Relaxed structures: Ba2PtPd

Films of Ba2PtPd with (100) faces were cut to different thicknesses. Each has the bulk's composition, and bare surfaces. Indices refer to the conventional cell of the ordered crystal (P21/m). The in-plane lattice was held at the bulk's, and all atoms relaxed.

Ba2PtPd (P21/m), relaxed in PBEsol (GPAW):
{"group": "P2_1/m", "cell": {"a": 6.14, "b": 4.615, "c": 8.71, "beta": 110.25}, "sites": [["Ba", "2e", 0.2074, 0.75, 0.4274], ["Ba", "2e", 0.2843, 0.25, 0.068], ["Pd", "2e", 0.3517, 0.25, 0.7167], ["Pt", "2e", 0.1485, 0.75, 0.7836]]}

The (100) surface of Ba2PtPd (P21/m), 5.7 Å film, relaxed in r2SCAN (VASP):
8
Lattice="4.6783 0 0 0 8.8002 0 0 0 17.0549" pbc="T T F"
Ba 1.17 3.276 6.417
Ba 3.509 7.42 7.098
Pd 3.509 1.647 7.86
Pt 3.509 4.345 8.427
Pt 1.17 0.065 8.628
Pd 1.17 2.762 9.195
Ba 1.17 5.79 9.957
Ba 3.509 1.134 10.638

The (100) surface of Ba2PtPd (P21/m), 5.7 Å film, relaxed in PBEsol (GPAW):
8
Lattice="4.6148 0 0 0 8.7108 0 0 0 17.0549" pbc="T T F"
Ba 1.154 3.199 6.408
Ba 3.461 7.282 7.082
Pd 3.461 1.61 7.851
Pt 3.461 4.266 8.48
Pt 1.154 0.099 8.575
Pd 1.154 2.755 9.203
Ba 1.154 5.794 9.973
Ba 3.461 1.166 10.647

The (100) surface of Ba2PtPd (P21/m), 11.4 Å film, relaxed in r2SCAN (VASP):
16
Lattice="4.6783 0 0 0 8.8002 0 0 0 22.77" pbc="T T F"
Pd 3.509 1.141 6.841
Ba 3.509 6.914 6.837
Ba 1.17 3.185 7.111
Pt 1.17 8.747 7.837
Pt 3.509 4.486 9.072
Ba 3.509 1.2 9.802
Ba 1.17 6.544 10.185
Pd 1.17 3.397 10.321
Pd 3.509 7.618 12.449
Ba 3.509 4.471 12.585
Ba 1.17 1.015 12.968
Pt 1.17 6.529 13.698
Pt 3.509 2.268 14.933
Ba 3.509 7.829 15.659
Pd 1.17 1.074 15.929
Ba 1.17 4.101 15.932

The (100) surface of Ba2PtPd (P21/m), 11.4 Å film, relaxed in PBEsol (GPAW):
16
Lattice="4.6148 0 0 0 8.7108 0 0 0 22.77" pbc="T T F"
Pd 3.461 1.011 6.879
Ba 3.461 6.714 6.868
Ba 1.154 3.091 7.148
Pt 1.154 8.611 7.846
Pt 3.461 4.356 9.144
Ba 3.461 1.12 9.83
Ba 1.154 6.476 10.202
Pd 1.154 3.352 10.321
Pd 3.461 7.551 12.449
Ba 3.461 4.427 12.568
Ba 1.154 1.072 12.94
Pt 1.154 6.547 13.626
Pt 3.461 2.292 14.924
Ba 3.461 7.812 15.622
Pd 1.154 1.181 15.891
Ba 1.154 4.189 15.902

The (100) surface of Ba2PtPd (P21/m), 17.1 Å film, relaxed in r2SCAN (VASP):
24
Lattice="4.6783 0 0 0 8.8002 0 0 0 28.4851" pbc="T T F"
Ba 3.509 6.895 6.721
Pd 3.509 1.118 6.785
Ba 1.17 3.183 7.077
Pt 1.17 8.732 7.709
Pt 3.509 4.466 9.023
Ba 3.509 1.198 9.754
Ba 1.17 6.565 10.059
Pd 1.17 3.401 10.327
Pd 3.509 7.703 12.217
Ba 3.509 4.477 12.523
Ba 1.17 1.103 13.074
Pt 1.17 6.602 13.426
Pt 3.509 2.218 15.059
Ba 3.509 7.717 15.412
Ba 1.17 4.342 15.962
Pd 1.17 1.117 16.268
Pd 3.509 5.419 18.158
Ba 3.509 2.255 18.426
Ba 1.17 7.622 18.731
Pt 1.17 4.354 19.462
Pt 3.509 0.088 20.776
Ba 3.509 5.636 21.409
Pd 1.17 7.702 21.701
Ba 1.17 1.925 21.764

The (100) surface of Ba2PtPd (P21/m), 17.1 Å film, relaxed in PBEsol (GPAW):
24
Lattice="4.6148 0 0 0 8.7108 0 0 0 28.4851" pbc="T T F"
Ba 3.461 6.708 6.801
Pd 3.461 1.013 6.859
Ba 1.154 3.095 7.153
Pt 1.154 8.597 7.774
Pt 3.461 4.332 9.136
Ba 3.461 1.104 9.816
Ba 1.154 6.462 10.111
Pd 1.154 3.325 10.365
Pd 3.461 7.584 12.267
Ba 3.461 4.389 12.551
Ba 1.154 1.095 13.057
Pt 1.154 6.551 13.41
Pt 3.461 2.179 15.075
Ba 3.461 7.635 15.428
Ba 1.154 4.341 15.934
Pd 1.154 1.146 16.218
Pd 3.461 5.405 18.12
Ba 3.461 2.268 18.374
Ba 1.154 7.626 18.669
Pt 1.154 4.398 19.349
Pt 3.461 0.133 20.711
Ba 3.461 5.635 21.332
Pd 1.154 7.717 21.626
Ba 1.154 2.022 21.684
